Computed properties of CdHg2ZnTe2S2 (Cm)

This crystal was built from CdHg2ZnTe4 (Cm; itself made from CdTe by substitution) by replacing 50% of the Te by S in an ordered pattern.

The geometry is from r2SCAN (our DFT code, 500 eV cutoff) under symmetry constraints. Values from the hybrid HSE06 (our DFT code) and PBEsol (our DFT code) follow a separate relaxation.

Computing times, on virtual CPUs of a shared AMD EPYC server
Method | k-points | One run
r2SCAN (our DFT code) | 6×6×4 | 2.1 min on 1 CPU
PBEsol (our DFT code) | 6×6×4 | 78 s on 1 CPU
rMS-RPBEl (VASP) | 6×6×4 | not given
MS2 (GPAW) | 6×6×4 | not given
SOGGA11-X (VASP) | 4×4×2 | not given
HSE06 (our DFT code) | 4×4×2 | 64 s on 2 CPUs
One run is the wall time to compute the 8-atom cell from scratch, at fixed geometry with those k-points, plus any analysis of its bands, orbitals and charges, which differs between methods. Semilocal runs correct the energies, forces and stresses of HSE06 (our DFT code) for a coarse k-mesh, and a single run's time leaves them out.

Spin-orbit coupling is left out of the properties listed below, though the crystal holds Hg and Te. The formation energy's elemental references include the S8 molecule. The HSE06 k-mesh is coarse, which can put its gap about 0.1 eV off.

{"space_group": "Cm (No. 8)", "abc_angstrom": [14.492, 4.3, 7.458], "angles": [90, 100.58, 90], "sites": [["Zn", "2a", 0.9862, 0, 0.9693], ["Cd", "2a", 0.7401, 0, 0.2693], ["S", "2a", 0.6946, 0, 0.5775], ["Te", "2a", 0.1706, 0, 0.0471], ["Te", "2a", 0.9368, 0, 0.2971], ["S", "2a", 0.4433, 0, 0.8209], ["Hg", "2a", 0.5143, 0, 0.5188], ["Hg", "2a", 0.2641, 0, 0.75]]}

At 0 K, r2SCAN finds no imaginary vibration at the zone centre. Its r2SCAN energy of mixing from CdHg2ZnTe4 and CdHg2ZnS4 in the Cm structure is +52 meV/atom.

Property | r2SCAN | HSE06 | PBEsol
Band gap (eV) | 0.24 | 0.69 | 0.00
Formation energy (eV/atom) | −0.410 | −0.441 | −0.308
Volume per atom (Å³) | 28.55 | 28.66 | 27.79
Bulk modulus (GPa) | n/a | n/a | 51
Harmonic-mean electron mass (m_e) | n/a | 0.080 | n/a

The r2SCAN gap is so narrow that the bands may be crossed or inverted. SOGGA11-X typically makes a semiconductor's gap 1.6 eV too wide. The hybrid SOGGA11-X in the program VASP disagrees on the band gap, giving 2.25 eV.